Crystal record: YScCO (R-3m)

YScCO was derived from YAlCO (R-3m) by replacing Al by Sc.

Structure relaxed by r2SCAN in the program VASP. Also run on that structure: the hybrid HSE06 (VASP). Relaxed separately: PBEsol (VASP) and the machine-learned potential SevenNet-0.

Computing times, on virtual CPUs of a shared Intel Xeon server
Method | k-points | One run
r2SCAN (VASP) | 8×8×8 | 5.2 min on 1 CPU
PBEsol (VASP) | 8×8×8 | 2.7 min on 1 CPU
SCAN+rVV10 (VASP) | 8×8×8 | 2.9 min on 4 CPUs
HSE06 (VASP) | 5×5×5 | 23 min on 16 CPUs
SevenNet-0 | n/a | under 1 s on 1 CPU
One run is the wall time to compute the 8-atom cell from scratch, at fixed geometry with those k-points, plus any analysis of its bands, orbitals and charges, which differs between methods.

The formation energy's elemental references include diamond-cubic C.

The crystal is trigonal (R-3m). Its primitive cell in fractional coordinates:
a, b, c = 3.548, 3.548, 11.561 Å; α, β, γ = 98.83°, 98.83°, 60°
C 0.1195 0.1195 0.3584
C 0.8805 0.8805 0.6416
O 0.3026 0.3026 0.9078
O 0.6974 0.6974 0.0922
Sc 0.2418 0.2418 0.7254
Sc 0.7582 0.7582 0.2746
Y 0 0 0
Y 0.5 0.5 0.5

Sc has 3 C at 2.26 and 1 O at 2.08 Å.

Band gap (eV): r2SCAN gives 0.63, HSE06 gives 1.10, PBEsol gives 0.24
Formation energy (eV/atom): r2SCAN gives −2.062, PBEsol gives −1.855, SevenNet-0 gives −1.858
Volume per atom (Å³): r2SCAN gives 15.51, PBEsol gives 15.13, SevenNet-0 gives 15.60
Bulk modulus (GPa): r2SCAN gives 141, PBEsol gives 142, SevenNet-0 gives 138
Harmonic-mean electron mass (m_e): r2SCAN gives 0.486
Harmonic-mean hole mass (m_e): r2SCAN gives 0.66
Shear modulus (GPa): r2SCAN gives 74, PBEsol gives 72, SevenNet-0 gives 56
Debye temperature from elasticity (K): r2SCAN gives 550, PBEsol gives 539, SevenNet-0 gives 482

In r2SCAN the gap is direct; the valence edge is mainly C p and Sc d; the conduction edge is mainly Y d and Sc d.

At 0 K, PBEsol finds it unstable, with imaginary vibration at the zone centre (down to 67i cm⁻¹).